Relaxed structures: NiZn

In NiZn, every Ni atom was replaced by Pd or Pt. Each began in the structure of NiZn, and the atoms and the lattice relaxed within its symmetry.

PtZn (P4/mmm), held on the lattice of NiZn, relaxed in PBEsol:
{"group": "P4/mmm", "cell": {"a": 2.668, "c": 3.222}, "sites": [["Pt", "1a", 0, 0, 0], ["Zn", "1d", 0.5, 0.5, 0.5]]}

PtZn (P4/mmm), held on the lattice of NiZn, relaxed in r2SCAN:
{"group": "P4/mmm", "cell": {"a": 2.701, "c": 3.17}, "sites": [["Pt", "1a", 0, 0, 0], ["Zn", "1d", 0.5, 0.5, 0.5]]}
